Relaxed structures: CaMgC2O6

In CaMgC2O6, every Mg atom was replaced by Zn or Cd. Each began in the structure of CaMgC2O6, and the atoms and the lattice relaxed within its symmetry.

CaZnC2O6 (R-3), relaxed in PBEsol (Quantum ESPRESSO):
{"group": "R-3", "cell": {"a": 4.812, "c": 15.931}, "sites": [["C", "6c", 0, 0, 0.2424], ["Ca", "3a", 0, 0, 0], ["O", "18f", 0.0253, 0.2801, 0.2438], ["Zn", "3b", 0, 0, 0.5]]}

CaCdC2O6 (R-3), held on the lattice of CaMgC2O6, relaxed in PBEsol (Quantum ESPRESSO):
{"group": "R-3", "cell": {"a": 4.813, "c": 15.881}, "sites": [["C", "6c", 0, 0, 0.2477], ["Ca", "3a", 0, 0, 0], ["Cd", "3b", 0, 0, 0.5], ["O", "18f", 0.0028, 0.2675, 0.7517]]}
